Orthorhombic Pr2Mn3C6 from first principles

The starting structure is that of Dy2Ni3B6 (Cmmm), with Dy replaced by Pr, Ni replaced by Mn, and B replaced by C.

Method
VASP relaxed the atoms and the lattice in PBE, with PBE PAW potentials (C, Mn_pv, Pr_3), a 520 eV cutoff, Gaussian smearing of 0.1 eV and 5×5×8 k-points along the computed cell's own vectors. The spins are collinear and spin–orbit coupling is left out, so no moment has an orbital part. An atom's moment is the part within a sphere round it, so the atoms' moments needn't add up to the cell's. In a test, such moments on V to Ni lay typically 0.2 to 0.4 μB from measured ordered moments. In a test, a search of spin orders like the one below ended with antiparallel spins for three in four known antiferromagnets, and with parallel ones for seven in eight ferromagnets.

Computing times, on virtual CPUs of a shared Intel Xeon server
Method | k-points | Work | Runs | Total CPU time
PBE (VASP) | 5×5×8 | 1 cell of 11 atoms, relaxed | 8 | 3.9 h
A total includes any relaxation, mostly from another method's geometry, and further runs for band edges, spin states, other properties or references, whose cells and meshes can differ.

The atoms moved far, or the cell changed much in shape, as it relaxed. So its bonds may not be those of the starting structure. The 4f electrons of Pr are frozen in the core, as in Pr³⁺, so no computed moment includes theirs. By Hund's rules the free ion has 3.2 μB, from spin and orbit together, and a crystal's field can lower that. The PBE formation energy is against the pure elements, each relaxed by the same method, and has no fitted corrections. In a test on known compounds, such values lay typically 0.05 eV per atom from measured enthalpies, and over 0.18 in one case of ten.

Structure
The crystal is orthorhombic, Cmmm (No. 65), with a = 7.830 Å, b = 8.760 Å, c = 3.495 Å. These and the sites are of the conventional cell, and the computed one has 11 atoms.

Element | Site | Position | Spin moment in PBE, without the 4f electrons of Pr (μB)
C | 8q | 0.1580, 0.2153, 1/2 | −0.03
C | 4j | 0, 0.3188, 1/2 | 0.01
Mn | 2d | 0, 0, 1/2 | 2.01
Mn | 4i | 0, 0.2029, 0 | 0.89
Pr | 4g | 0.3030, 0, 0 | −0.07

Results
Net spin moment of the 11-atom cell, without the 4f electrons of Pr: PBE gives 3.58 μB
Formation energy: PBE gives 0.247 eV/atom
Volume: PBE gives 10.90 Å³ per atom

In PBE the state given has parallel spins, and no gap or one of under 0.1 eV. Its spins started with sizes of 4 μB on Mn. The crystal was first relaxed from a start with parallel spins, and two other patterns of signs were then tried at that geometry. The first state is the one given. The nearest other had antiparallel spins that cancel, and lay 15 meV per atom of Mn above it. An order that wasn't tried may lie lower. The relaxation kept the symmetry of the atoms and their starting spins. Any distortions of under 0.02 Å were then averaged out.

As the formation energy is positive, the crystal is unstable against its elements in this method.